Computed properties of InGaB2As4 (Cm)

The starting structure is that of GaAs (F-43m), with 1/2 of the Ga replaced by B and 1/4 of the Ga replaced by In in one ordered arrangement.

How was it computed?
The geometry is from r2SCAN (VASP, 520 eV cutoff) under symmetry constraints. Single-point runs followed with the hybrid HSE06 (VASP). Values from PBEsol (VASP) follow a separate relaxation.

Computing times, on virtual CPUs of a shared Intel Xeon server
Method | k-points | One run
r2SCAN (VASP) | 7×7×4 | 3.4 min on 4 CPUs
PBEsol (VASP) | 7×7×4 | 3.2 min on 1 CPU
SCAN (VASP) | 7×7×4 | 4.6 min on 8 CPUs
r2SCAN-L (VASP) | 7×7×4 | 2 min on 6 CPUs
r2SCANh (VASP) | 4×4×2 | 3.6 min on 16 CPUs
HSE06 (VASP) | 4×4×2 | 4 min on 16 CPUs
One run is the wall time to compute the 8-atom cell from scratch, at fixed geometry with those k-points, plus any analysis of its bands, orbitals and charges, which differs between methods.

Optical values are for the mean permittivity over polarisations, from direct transitions, broadened by 0.1 eV or more, and lack excitons, local fields and phonons. They have a k-mesh of their own (12×12×6), which can leave them a few per cent off. For HSE06 they come from the transitions of r2SCAN, all moved by the difference between the direct gaps, which can jump by a few tenths of an eV where that gap changes its k-point or its bands. The onset of absorption is not the band gap. In tests on known crystals, it was typically 23% too low in PBEsol and 8% too low in r2SCAN, but 9% too high with the hybrid HSE06. In tests on transparent crystals, the index at 589 nm was typically 11% too high in PBEsol and 6% too high in r2SCAN, and 3 or 4% off with the hybrid HSE06.

Where are the atoms?
data_InGaB2As4
_symmetry_space_group_name_H-M 'Cm'
_symmetry_Int_Tables_number 8
_cell_length_a 12.359
_cell_length_b 3.718
_cell_length_c 6.688
_cell_angle_alpha 90
_cell_angle_beta 98.9
_cell_angle_gamma 90
loop_
_atom_site_label
_atom_site_fract_x
_atom_site_fract_y
_atom_site_fract_z
B1 0.9978 0 0.9797
B2 0.2563 0 0.7681
Ga1 0.7442 0 0.2411
As1 0.2929 0 0.4696
As2 0.5465 0 0.1365
As3 0.8243 0 0.9175
As4 0.085 0 0.7372
In1 0.503 0 0.5004

What is known of its stability?
At 0 K, PBEsol finds no imaginary vibration at the zone centre.

What does the calculation predict?
Property | Method and value
Band gap (eV) | r2SCAN gives 0.42, HSE06 gives 0.89, PBEsol gives 0.11
Formation energy (eV/atom) | r2SCAN gives −0.055, PBEsol gives 0.048
Volume per atom (Å³) | r2SCAN gives 18.98, PBEsol gives 18.77
Onset of strong absorption (10 per μm), in eV | r2SCAN gives 2.26, HSE06 gives 2.65, PBEsol gives 1.89
Reflectance at 589 nm (%) | r2SCAN gives 36.5, HSE06 gives 32.7, PBEsol gives 41.5
Refractive index at 589 nm | r2SCAN gives 4.03, HSE06 gives 3.66, PBEsol gives 4.50

In r2SCAN the gap is direct; the valence edge is mainly As p.